Computed properties of Pt3AgGa2 (P4/mmm)

The starting structure is a calculated one from the Alexandria database (agm003436067).

r2SCAN: meta-GGA DFT (VASP), gave the structure
PBEsol: plane-wave DFT (VASP), relaxed for itself
PET-MAD-S 1.6: machine-learned potential, relaxed for itself

Computing times, on virtual CPUs of a shared Intel Xeon server
Method | k-points | One run
r2SCAN (VASP) | 14×14×4 | not given
r2SCAN (GPAW) | 14×14×4 | 1.7 min on 8 CPUs
PBEsol (VASP) | 14×14×4 | not given
TASK (VASP) | 14×14×4 | not given
PET-MAD-S 1.6 | n/a | under 1 s on 1 CPU
One run is the wall time to compute the 6-atom cell from scratch, at fixed geometry with those k-points, plus any analysis of its bands, orbitals and charges, which differs between methods.

The density of states is a broadened average over interpolated bands, and can be 20% or more from the value at the Fermi level itself.

Tetragonal, P4/mmm (No. 123), with a = 2.872 Å, c = 11.083 Å
Ga 2h (1/2, 1/2, 0.1656)
Ag 1d (1/2, 1/2, 1/2)
Pt 1a (0, 0, 0), 2g (0, 0, 0.3100)

Property | Method and value
Formation energy (eV/atom) | r2SCAN gives −0.455, PBEsol gives −0.432, PET-MAD-S 1.6 gives −0.475
Volume per atom (Å³) | r2SCAN gives 15.23, PBEsol gives 14.95, PET-MAD-S 1.6 gives 15.23
Bulk modulus (GPa) | PBEsol gives 191, PET-MAD-S 1.6 gives 155
Density of states at E_F (states/eV per atom) | r2SCAN gives 0.34, PBEsol gives 0.34
Shear modulus (GPa) | PBEsol gives 43, PET-MAD-S 1.6 gives 41
Debye temperature from elasticity (K) | PBEsol gives 229, PET-MAD-S 1.6 gives 224
Highest phonon at Γ (cm⁻¹) | PBEsol gives 227, PET-MAD-S 1.6 gives 224

It has no band gap in r2SCAN.

At 0 K, PBEsol finds no imaginary vibration at the zone centre, though PET-MAD-S 1.6 finds a vibration that is very soft or unstable.